Relaxed structures: SnGeSeTe

Biaxial strain was applied to SnGeSeTe in the (001) plane. Positive strain is tensile. Indices refer to the conventional cell of the ordered crystal (Pmm2). The atoms and the rest of the lattice relaxed, so that the only stress is the imposed one.

SnGeSeTe (Pmm2), relaxed in PBE (VASP):
{"group": "Pmm2", "cell": {"a": 4.221, "b": 6.022, "c": 4.618}, "sites": [["Ge", "1b", 0, 0.5, 0.0588], ["Se", "1d", 0.5, 0.5, 0.4174], ["Sn", "1c", 0.5, 0, 0.4827], ["Te", "1a", 0, 0, 0.957]]}

SnGeSeTe (Pmm2), relaxed in r2SCAN (VASP):
{"group": "Pmm2", "cell": {"a": 4.16, "b": 5.995, "c": 4.623}, "sites": [["Ge", "1b", 0, 0.5, 0.0574], ["Se", "1d", 0.5, 0.5, 0.4123], ["Sn", "1c", 0.5, 0, 0.4902], ["Te", "1a", 0, 0, 0.9562]]}

SnGeSeTe (Pmm2), relaxed in LDA (CP2K):
{"group": "Pmm2", "cell": {"a": 4.126, "b": 5.882, "c": 4.433}, "sites": [["Ge", "1b", 0, 0.5, 0.0514], ["Se", "1d", 0.5, 0.5, 0.4256], ["Sn", "1c", 0.5, 0, 0.4824], ["Te", "1a", 0, 0, 0.9566]]}

SnGeSeTe (Pmm2), -0.75% biaxial strain in the (001) plane, relaxed in PBEsol (GPAW):
{"group": "Pmm2", "cell": {"a": 4.122, "b": 5.866, "c": 4.481}, "sites": [["Ge", "1b", 0, 0.5, 0.0521], ["Se", "1d", 0.5, 0.5, 0.4267], ["Sn", "1c", 0.5, 0, 0.4781], ["Te", "1a", 0, 0, 0.9591]]}

SnGeSeTe (Pmm2), -0.75% biaxial strain in the (001) plane, relaxed in PBE (VASP):
{"group": "Pmm2", "cell": {"a": 4.189, "b": 5.977, "c": 4.649}, "sites": [["Ge", "1b", 0, 0.5, 0.0588], ["Se", "1d", 0.5, 0.5, 0.4171], ["Sn", "1c", 0.5, 0, 0.4837], ["Te", "1a", 0, 0, 0.9564]]}

SnGeSeTe (Pmm2), -0.75% biaxial strain in the (001) plane, relaxed in LDA (CP2K):
{"group": "Pmm2", "cell": {"a": 4.095, "b": 5.838, "c": 4.46}, "sites": [["Ge", "1b", 0, 0.5, 0.0514], ["Se", "1d", 0.5, 0.5, 0.4253], ["Sn", "1c", 0.5, 0, 0.4832], ["Te", "1a", 0, 0, 0.956]]}

SnGeSeTe (Pmm2), +0.75% biaxial strain in the (001) plane, relaxed in PBEsol (GPAW):
{"group": "Pmm2", "cell": {"a": 4.184, "b": 5.955, "c": 4.429}, "sites": [["Ge", "1b", 0, 0.5, 0.052], ["Se", "1d", 0.5, 0.5, 0.4267], ["Sn", "1c", 0.5, 0, 0.4771], ["Te", "1a", 0, 0, 0.9601]]}

SnGeSeTe (Pmm2), +0.75% biaxial strain in the (001) plane, relaxed in PBE (VASP):
{"group": "Pmm2", "cell": {"a": 4.253, "b": 6.067, "c": 4.59}, "sites": [["Ge", "1b", 0, 0.5, 0.059], ["Se", "1d", 0.5, 0.5, 0.4177], ["Sn", "1c", 0.5, 0, 0.4815], ["Te", "1a", 0, 0, 0.9579]]}

SnGeSeTe (Pmm2), +0.75% biaxial strain in the (001) plane, relaxed in LDA (CP2K):
{"group": "Pmm2", "cell": {"a": 4.157, "b": 5.927, "c": 4.408}, "sites": [["Ge", "1b", 0, 0.5, 0.0513], ["Se", "1d", 0.5, 0.5, 0.4258], ["Sn", "1c", 0.5, 0, 0.4818], ["Te", "1a", 0, 0, 0.9571]]}

SnGeSeTe (Pmm2), +1.5% biaxial strain in the (001) plane, relaxed in PBEsol (GPAW):
{"group": "Pmm2", "cell": {"a": 4.215, "b": 5.999, "c": 4.405}, "sites": [["Ge", "1b", 0, 0.5, 0.0521], ["Se", "1d", 0.5, 0.5, 0.4266], ["Sn", "1c", 0.5, 0, 0.4767], ["Te", "1a", 0, 0, 0.9606]]}

SnGeSeTe (Pmm2), +1.5% biaxial strain in the (001) plane, relaxed in PBE (VASP):
{"group": "Pmm2", "cell": {"a": 4.284, "b": 6.112, "c": 4.563}, "sites": [["Ge", "1b", 0, 0.5, 0.0593], ["Se", "1d", 0.5, 0.5, 0.4177], ["Sn", "1c", 0.5, 0, 0.4806], ["Te", "1a", 0, 0, 0.9585]]}

SnGeSeTe (Pmm2), +1.5% biaxial strain in the (001) plane, relaxed in r2SCAN (VASP):
{"group": "Pmm2", "cell": {"a": 4.222, "b": 6.085, "c": 4.568}, "sites": [["Ge", "1b", 0, 0.5, 0.0577], ["Se", "1d", 0.5, 0.5, 0.4124], ["Sn", "1c", 0.5, 0, 0.4884], ["Te", "1a", 0, 0, 0.9575]]}

SnGeSeTe (Pmm2), +1.5% biaxial strain in the (001) plane, relaxed in LDA (CP2K):
{"group": "Pmm2", "cell": {"a": 4.188, "b": 5.971, "c": 4.383}, "sites": [["Ge", "1b", 0, 0.5, 0.0514], ["Se", "1d", 0.5, 0.5, 0.4259], ["Sn", "1c", 0.5, 0, 0.4811], ["Te", "1a", 0, 0, 0.9575]]}

SnGeSeTe (Pmm2), +1.5% biaxial strain in the (001) plane, other dimensions held, relaxed in PBEsol (GPAW):
{"group": "Pmm2", "cell": {"a": 4.215, "b": 5.999, "c": 4.455}, "sites": [["Ge", "1b", 0, 0.5, 0.0542], ["Se", "1d", 0.5, 0.5, 0.4236], ["Sn", "1c", 0.5, 0, 0.4782], ["Te", "1a", 0, 0, 0.96]]}

SnGeSeTe (Pmm2), +1.5% biaxial strain in the (001) plane, other dimensions held, relaxed in PBE (VASP):
{"group": "Pmm2", "cell": {"a": 4.284, "b": 6.112, "c": 4.619}, "sites": [["Ge", "1b", 0, 0.5, 0.061], ["Se", "1d", 0.5, 0.5, 0.4144], ["Sn", "1c", 0.5, 0, 0.4834], ["Te", "1a", 0, 0, 0.9572]]}

SnGeSeTe (Pmm2), +1.5% biaxial strain in the (001) plane, other dimensions held, relaxed in LDA (CP2K):
{"group": "Pmm2", "cell": {"a": 4.188, "b": 5.971, "c": 4.433}, "sites": [["Ge", "1b", 0, 0.5, 0.0533], ["Se", "1d", 0.5, 0.5, 0.4228], ["Sn", "1c", 0.5, 0, 0.4834], ["Te", "1a", 0, 0, 0.9565]]}
